Crystal record: Au2PdAg (F-43m)

This crystal was built from Cu2NiSn (F-43m; itself made from Cu3Sn by substitution) by replacing Sn by Ag, then replacing Cu by Au, then replacing Ni by Pd.

How was it computed?
PBE: plane-wave DFT (VASP), gave the structure
PET-OMat-S: machine-learned potential, relaxed for itself
r2SCAN: meta-GGA DFT (our DFT code), relaxed for itself
PBEsol: plane-wave DFT (our DFT code), relaxed for itself

Computing times, on virtual CPUs of a shared Intel Xeon (Granite Rapids) server
Method | k-points | One run
PBE (VASP) | 10×10×10 | not given
PBEsol (our DFT code) | 10×10×10 | 8.2 s on 1 CPU
r2SCAN (our DFT code) | 10×10×10 | 20 s on 1 CPU
PET-OMat-S | n/a | under 1 s on 1 CPU
One run is the wall time to compute the 4-atom cell from scratch, at fixed geometry with those k-points, plus any analysis of its bands, orbitals and charges, which differs between methods.

A machine-learned potential finds that this structure, once disturbed, distorts and gains at least 38 meV per atom. The density of states is a broadened average over interpolated bands, and can be 20% or more from the value at the Fermi level itself. The Fermi velocity is from interpolated bands, which at times puts it 10 to 20% too low.

What does the calculation predict?
Property | Method and value
Formation energy (eV/atom) | PBE gives −0.060, PET-OMat-S gives −0.077, r2SCAN gives −0.084, PBEsol gives −0.052
Volume per atom (Å³) | PBE gives 17.28, PET-OMat-S gives 17.28, r2SCAN gives 16.86, PBEsol gives 16.32
Density of states at E_F (states/eV per atom) | PBE gives 0.30, r2SCAN gives 0.27, PBEsol gives 0.30
Highest phonon at Γ (cm⁻¹) | PET-OMat-S gives 153, r2SCAN gives 159, PBEsol gives 172
Mean Fermi velocity (10⁵ m/s) | PBE gives 9.0, r2SCAN gives 9.8, PBEsol gives 9.3

It has no band gap in PBE.

What is known of its stability?
At 0 K, PBE in our DFT code finds it unstable against strain, though local-orbital optB88-vdW in the program SIESTA finds no imaginary vibration at the zone centre.

Where are the atoms?
The crystal is cubic (F-43m). Its primitive cell in POSCAR format:
Au2PdAg
1.0
0 3.2575 3.2575
3.2575 0 3.2575
3.2575 3.2575 0
Pd Au Ag
1 2 1
Direct
0.25 0.25 0.25
0.5 0.5 0.5
0.75 0.75 0.75
0 0 0